Relaxed structures: SnPtGe

In SnPtGe, every Pt atom was replaced by Co, Cu or Ag. Each began in the structure of SnPtGe, and the atoms and the lattice relaxed within its symmetry.

SnPtGe (F-43m), relaxed in SOGGA (VASP):
{"group": "F-43m", "cell": {"a": 6.216}, "sites": [["Ge", "4d", 0.25, 0.25, 0.75], ["Pt", "4a", 0, 0, 0], ["Sn", "4c", 0.25, 0.25, 0.25]]}

SnPtGe (F-43m), relaxed in LDA (GPAW):
{"group": "F-43m", "cell": {"a": 6.192}, "sites": [["Ge", "4d", 0.25, 0.25, 0.75], ["Pt", "4a", 0, 0, 0], ["Sn", "4c", 0.25, 0.25, 0.25]]}

SnPtGe (F-43m), relaxed in r2SCAN+rVV10 (VASP):
{"group": "F-43m", "cell": {"a": 6.248}, "sites": [["Ge", "4d", 0.25, 0.25, 0.75], ["Pt", "4a", 0, 0, 0], ["Sn", "4c", 0.25, 0.25, 0.25]]}

SnPtGe (F-43m), relaxed in AM05 (SIESTA):
{"group": "F-43m", "cell": {"a": 6.261}, "sites": [["Ge", "4d", 0.25, 0.25, 0.75], ["Pt", "4a", 0, 0, 0], ["Sn", "4c", 0.25, 0.25, 0.25]]}

SnCoGe (F-43m), relaxed in SOGGA (VASP):
{"group": "F-43m", "cell": {"a": 5.846}, "sites": [["Co", "4a", 0, 0, 0], ["Ge", "4d", 0.25, 0.25, 0.75], ["Sn", "4c", 0.25, 0.25, 0.25]]}

SnCoGe (F-43m), relaxed in LDA (GPAW):
{"group": "F-43m", "cell": {"a": 5.814}, "sites": [["Co", "4a", 0, 0, 0], ["Ge", "4d", 0.25, 0.25, 0.75], ["Sn", "4c", 0.25, 0.25, 0.25]]}

SnCuGe (F-43m), relaxed in PBEsol (VASP):
{"group": "F-43m", "cell": {"a": 6.137}, "sites": [["Cu", "4a", 0, 0, 0], ["Ge", "4d", 0.25, 0.25, 0.75], ["Sn", "4c", 0.25, 0.25, 0.25]]}

SnCuGe (F-43m), relaxed in SOGGA (VASP):
{"group": "F-43m", "cell": {"a": 6.105}, "sites": [["Cu", "4a", 0, 0, 0], ["Ge", "4d", 0.25, 0.25, 0.75], ["Sn", "4c", 0.25, 0.25, 0.25]]}

SnCuGe (F-43m), relaxed in LDA (GPAW):
{"group": "F-43m", "cell": {"a": 6.069}, "sites": [["Cu", "4a", 0, 0, 0], ["Ge", "4d", 0.25, 0.25, 0.75], ["Sn", "4c", 0.25, 0.25, 0.25]]}

SnCuGe (F-43m), relaxed in r2SCAN+rVV10 (VASP):
{"group": "F-43m", "cell": {"a": 6.141}, "sites": [["Cu", "4a", 0, 0, 0], ["Ge", "4d", 0.25, 0.25, 0.75], ["Sn", "4c", 0.25, 0.25, 0.25]]}

SnCuGe (F-43m), relaxed in HSE06 (VASP):
{"group": "F-43m", "cell": {"a": 6.204}, "sites": [["Cu", "4a", 0, 0, 0], ["Ge", "4d", 0.25, 0.25, 0.75], ["Sn", "4c", 0.25, 0.25, 0.25]]}

SnCuGe (F-43m), relaxed in AM05 (SIESTA):
{"group": "F-43m", "cell": {"a": 6.159}, "sites": [["Cu", "4a", 0, 0, 0], ["Ge", "4d", 0.25, 0.25, 0.75], ["Sn", "4c", 0.25, 0.25, 0.25]]}

SnAgGe (F-43m), unstable to distortion according to a learned potential, relaxed in r2SCAN (VASP):
{"group": "F-43m", "cell": {"a": 6.497}, "sites": [["Ag", "4a", 0, 0, 0], ["Ge", "4d", 0.25, 0.25, 0.75], ["Sn", "4c", 0.25, 0.25, 0.25]]}

SnAgGe (F-43m), unstable to distortion according to a learned potential, relaxed in PBEsol (VASP):
{"group": "F-43m", "cell": {"a": 6.446}, "sites": [["Ag", "4a", 0, 0, 0], ["Ge", "4d", 0.25, 0.25, 0.75], ["Sn", "4c", 0.25, 0.25, 0.25]]}

SnAgGe (F-43m), unstable to distortion according to a learned potential, relaxed in SOGGA (VASP):
{"group": "F-43m", "cell": {"a": 6.412}, "sites": [["Ag", "4a", 0, 0, 0], ["Ge", "4d", 0.25, 0.25, 0.75], ["Sn", "4c", 0.25, 0.25, 0.25]]}

SnAgGe (F-43m), unstable to distortion according to a learned potential, relaxed in LDA (GPAW):
{"group": "F-43m", "cell": {"a": 6.379}, "sites": [["Ag", "4a", 0, 0, 0], ["Ge", "4d", 0.25, 0.25, 0.75], ["Sn", "4c", 0.25, 0.25, 0.25]]}

SnAgGe (F-43m), unstable to distortion according to a learned potential, relaxed in r2SCAN+rVV10 (VASP):
{"group": "F-43m", "cell": {"a": 6.467}, "sites": [["Ag", "4a", 0, 0, 0], ["Ge", "4d", 0.25, 0.25, 0.75], ["Sn", "4c", 0.25, 0.25, 0.25]]}

SnAgGe (F-43m), unstable to distortion according to a learned potential, relaxed in HSE06 (VASP):
{"group": "F-43m", "cell": {"a": 6.519}, "sites": [["Ag", "4a", 0, 0, 0], ["Ge", "4d", 0.25, 0.25, 0.75], ["Sn", "4c", 0.25, 0.25, 0.25]]}

SnAgGe (F-43m), held on the lattice of SnPtGe, relaxed in r2SCAN (VASP):
{"group": "F-43m", "cell": {"a": 6.269}, "sites": [["Ag", "4a", 0, 0, 0], ["Ge", "4d", 0.25, 0.25, 0.75], ["Sn", "4c", 0.25, 0.25, 0.25]]}

SnAgGe (F-43m), held on the lattice of SnPtGe, relaxed in PBEsol (VASP):
{"group": "F-43m", "cell": {"a": 6.244}, "sites": [["Ag", "4a", 0, 0, 0], ["Ge", "4d", 0.25, 0.25, 0.75], ["Sn", "4c", 0.25, 0.25, 0.25]]}

SnAgGe (F-43m), held on the lattice of SnPtGe, relaxed in SOGGA (VASP):
{"group": "F-43m", "cell": {"a": 6.216}, "sites": [["Ag", "4a", 0, 0, 0], ["Ge", "4d", 0.25, 0.25, 0.75], ["Sn", "4c", 0.25, 0.25, 0.25]]}

SnAgGe (F-43m), held on the lattice of SnPtGe, relaxed in LDA (GPAW):
{"group": "F-43m", "cell": {"a": 6.192}, "sites": [["Ag", "4a", 0, 0, 0], ["Ge", "4d", 0.25, 0.25, 0.75], ["Sn", "4c", 0.25, 0.25, 0.25]]}

SnAgGe (F-43m), held on the lattice of SnPtGe, relaxed in r2SCAN+rVV10 (VASP):
{"group": "F-43m", "cell": {"a": 6.249}, "sites": [["Ag", "4a", 0, 0, 0], ["Ge", "4d", 0.25, 0.25, 0.75], ["Sn", "4c", 0.25, 0.25, 0.25]]}

SnAgGe (F-43m), held on the lattice of SnPtGe, relaxed in HSE06 (VASP):
{"group": "F-43m", "cell": {"a": 6.257}, "sites": [["Ag", "4a", 0, 0, 0], ["Ge", "4d", 0.25, 0.25, 0.75], ["Sn", "4c", 0.25, 0.25, 0.25]]}
